CsRbAu2O2 (Immm)

This crystal was modelled from RbAuO (I4/mmm) by replacing 50% of the Rb by Cs in an ordered pattern.

We optimised the atoms and lattice with plane-wave HSE06 in our DFT code, keeping the symmetry. For comparison we relaxed it with r2SCAN (our DFT code), the machine-learned potential MACE-MPA-0 and r2SCAN+D3(BJ)-ATM (our DFT code).

Computing times, on virtual CPUs of a shared AMD EPYC server
Method | k-points | One run
HSE06 (our DFT code) | 3×3×3 | 69 s on 2 CPUs
r2SCAN (our DFT code) | 5×5×5 | 1.9 min on 1 CPU
r2SCAN+D3(BJ)-ATM (our DFT code) | 5×5×5 | 51 s on 1 CPU
TASK (GPAW) | 5×5×5 | not given
B3LYP (our DFT code) | 3×3×3 | 58 s on 2 CPUs
MACE-MPA-0 | n/a | under 1 s on 1 CPU
One run is the wall time to compute the 12-atom cell from scratch, at fixed geometry with those k-points, plus any analysis of its bands, orbitals and charges, which differs between methods. Semilocal runs correct the energies, forces and stresses of HSE06 (our DFT code) and B3LYP (our DFT code) for a coarse k-mesh, and a single run's time leaves them out.

The HSE06 k-mesh is coarse, which can put its gap about 0.05 eV off.

Property | HSE06 | r2SCAN | MACE-MPA-0 | r2SCAN+D3(BJ)-ATM
Band gap (eV) | 2.61 | 1.74 | n/a | 1.74
Formation energy (eV/atom) | −0.798 | −0.939 | −0.929 | −0.945
Volume per atom (Å³) | 26.24 | 25.63 | 26.95 | 25.14
Mean static permittivity | n/a | n/a | n/a | 6.7
Bulk modulus (GPa) | 25 | 28 | 25 | n/a
Harmonic-mean electron mass (m_e) | n/a | 0.351 | n/a | 0.339
Long-wavelength refractive index | n/a | n/a | n/a | 1.94
Shear modulus (GPa) | 10 | 11 | 10 | n/a
Debye temperature from elasticity (K) | 138 | 143 | 136 | n/a

In HSE06 the gap is nearly direct.

At 0 K, PBEsol in our DFT code finds no imaginary vibration at the zone centre. Its HSE06 energy of mixing from RbAuO and CsAuO in the I4/mmm structure is +5 meV/atom.

data_CsRbAu2O2
_symmetry_space_group_name_H-M 'Immm'
_symmetry_Int_Tables_number 71
_cell_length_a 6.091
_cell_length_b 10.032
_cell_length_c 10.307
_cell_angle_alpha 90
_cell_angle_beta 90
_cell_angle_gamma 90
loop_
_atom_site_label
_atom_site_fract_x
_atom_site_fract_y
_atom_site_fract_z
O1 0 0.2145 0.5
O2 0 0.5 0.2226
Cs1 0 0.301 0
Rb1 0 0 0.3108
Au1 0 0.3522 0.3558

Cs has 4 O at 3.04 to 3.05 Å; Rb has 4 O at 2.90 to 3.06 Å.